Relaxed structures: LiCuF2

In LiCuF2, every Li atom was replaced by Na or K. Each began in the structure of LiCuF2, and the atoms and the lattice relaxed within its symmetry.

LiCuF2 (R-3m), relaxed in HSE06 (VASP):
{"group": "R-3m", "cell": {"a": 2.94, "c": 17.422}, "sites": [["Cu", "3b", 0, 0, 0.5], ["F", "6c", 0, 0, 0.3949], ["Li", "3a", 0, 0, 0]]}

LiCuF2 (R-3m), relaxed in PBEsol (Quantum ESPRESSO):
{"group": "R-3m", "cell": {"a": 2.865, "c": 17.396}, "sites": [["Cu", "3b", 0, 0, 0.5], ["F", "6c", 0, 0, 0.3952], ["Li", "3a", 0, 0, 0]]}

LiCuF2 (R-3m), relaxed in r2SCAN (VASP):
{"group": "R-3m", "cell": {"a": 2.862, "c": 17.434}, "sites": [["Cu", "3b", 0, 0, 0.5], ["F", "6c", 0, 0, 0.3949], ["Li", "3a", 0, 0, 0]]}

LiCuF2 (R-3m), relaxed in mBEEF (VASP):
{"group": "R-3m", "cell": {"a": 2.916, "c": 17.409}, "sites": [["Cu", "3b", 0, 0, 0.5], ["F", "6c", 0, 0, 0.3943], ["Li", "3a", 0, 0, 0]]}

LiCuF2 (R-3m), relaxed in PBEsol+U (SIESTA):
{"group": "R-3m", "cell": {"a": 2.902, "c": 17.469}, "sites": [["Cu", "3b", 0, 0, 0.5], ["F", "6c", 0, 0, 0.3947], ["Li", "3a", 0, 0, 0]]}

NaCuF2 (R-3m), relaxed in PBEsol (Quantum ESPRESSO):
{"group": "R-3m", "cell": {"a": 3.279, "c": 18.214}, "sites": [["Cu", "3b", 0, 0, 0.5], ["F", "6c", 0, 0, 0.4009], ["Na", "3a", 0, 0, 0]]}

NaCuF2 (R-3m), relaxed in r2SCAN (VASP):
{"group": "R-3m", "cell": {"a": 3.215, "c": 18.322}, "sites": [["Cu", "3b", 0, 0, 0.5], ["F", "6c", 0, 0, 0.4007], ["Na", "3a", 0, 0, 0]]}

NaCuF2 (R-3m), relaxed in mBEEF (VASP):
{"group": "R-3m", "cell": {"a": 3.301, "c": 18.297}, "sites": [["Cu", "3b", 0, 0, 0.5], ["F", "6c", 0, 0, 0.4001], ["Na", "3a", 0, 0, 0]]}

NaCuF2 (R-3m), relaxed in PBEsol+U (SIESTA):
{"group": "R-3m", "cell": {"a": 3.296, "c": 18.316}, "sites": [["Cu", "3b", 0, 0, 0.5], ["F", "6c", 0, 0, 0.4001], ["Na", "3a", 0, 0, 0]]}

KCuF2 (R-3m), relaxed in PBEsol (Quantum ESPRESSO):
{"group": "R-3m", "cell": {"a": 3.871, "c": 18.648}, "sites": [["Cu", "3b", 0, 0, 0.5], ["F", "6c", 0, 0, 0.4041], ["K", "3a", 0, 0, 0]]}

KCuF2 (R-3m), relaxed in r2SCAN (VASP):
{"group": "R-3m", "cell": {"a": 3.851, "c": 18.945}, "sites": [["Cu", "3b", 0, 0, 0.5], ["F", "6c", 0, 0, 0.4049], ["K", "3a", 0, 0, 0]]}

KCuF2 (R-3m), relaxed in mBEEF (VASP):
{"group": "R-3m", "cell": {"a": 3.966, "c": 19.034}, "sites": [["Cu", "3b", 0, 0, 0.5], ["F", "6c", 0, 0, 0.4047], ["K", "3a", 0, 0, 0]]}

KCuF2 (R-3m), relaxed in PBEsol+U (SIESTA):
{"group": "R-3m", "cell": {"a": 3.895, "c": 18.83}, "sites": [["Cu", "3b", 0, 0, 0.5], ["F", "6c", 0, 0, 0.4035], ["K", "3a", 0, 0, 0]]}
